Crystal record: In3PAs2 (Immm)

The starting structure is that of InAs (Fm-3m), with 1/3 of the As replaced by P in one ordered arrangement.

Method
r2SCAN: meta-GGA DFT (our DFT code), gave the structure
HSE06: hybrid DFT (our DFT code), relaxed for itself
PBEsol: plane-wave DFT (VASP), relaxed for itself

Computing times, on virtual CPUs of a shared AMD EPYC server
Method | k-points | One run
r2SCAN (our DFT code) | 10×10×10 | 98 s on 1 CPU
r2SCAN (VASP) | 10×10×10 | not given
PBEsol (VASP) | 10×10×10 | not given
r2SCAN-L (VASP) | 10×10×10 | not given
r2SCAN+D4 (our DFT code) | 10×10×10 | 63 s on 1 CPU
HSE06 (our DFT code) | 8×8×8 | 62 s on 8 CPUs
RPA@r2SCAN (VASP) | n/a | not given
One run is the wall time to compute the 6-atom cell from scratch, at fixed geometry with those k-points, plus any analysis of its bands, orbitals and charges, which differs between methods. The RPA's time for a cell covers about twenty starts of its program, on the primitive cell and several k-meshes, which count as one run.

A machine-learned potential finds that this structure, once disturbed, distorts and gains at least 27 meV per atom. The formation energy's elemental references include orthorhombic P. HSE06 tends to make a metal's bands too wide and its moments too large, so a GGA is often nearer to measurement. The density of states is a broadened average over interpolated bands, and can be 20% or more from the value at the Fermi level itself.

Structure
The crystal is orthorhombic (Immm). Its primitive cell in fractional coordinates:
a, b, c = 3.96, 5.629, 6.9 Å; α, β, γ = 114.07°, 106.67°, 90°
P 0.5 0.5 0
As 0.8323 0.8323 0.6646
As 0.1677 0.1677 0.3354
In 0.8408 0.3408 0.6816
In 0.1592 0.6592 0.3184
In 0.5 0 0

Properties
Formation energy (eV/atom): r2SCAN gives −0.134, HSE06 gives −0.057, PBEsol gives −0.045
Volume per atom (Å³): r2SCAN gives 22.22, HSE06 gives 22.07, PBEsol gives 21.85
Density of states at E_F (states/eV per atom): r2SCAN gives 0.53, HSE06 gives 0.48, PBEsol gives 0.54

It has no band gap in r2SCAN, and the states at the Fermi level are mainly As p and P p. It has none in HSE06 either. The tight-binding model GFN1-xTB disagrees on the volume per atom, giving 19.53 Å³.

Stability
At 0 K, the machine-learned potential MACE-MPA-0 finds no imaginary vibration in a supercell of 48 atoms. The RPA's numerical error is about 5 meV per atom in a crystal with a clear gap and 15 in one without, or at times three times that, so it doesn't resolve smaller differences. In RPA@r2SCAN (VASP), at the r2SCAN geometry, this crystal's formation energy from the elements is −0.078 eV/atom.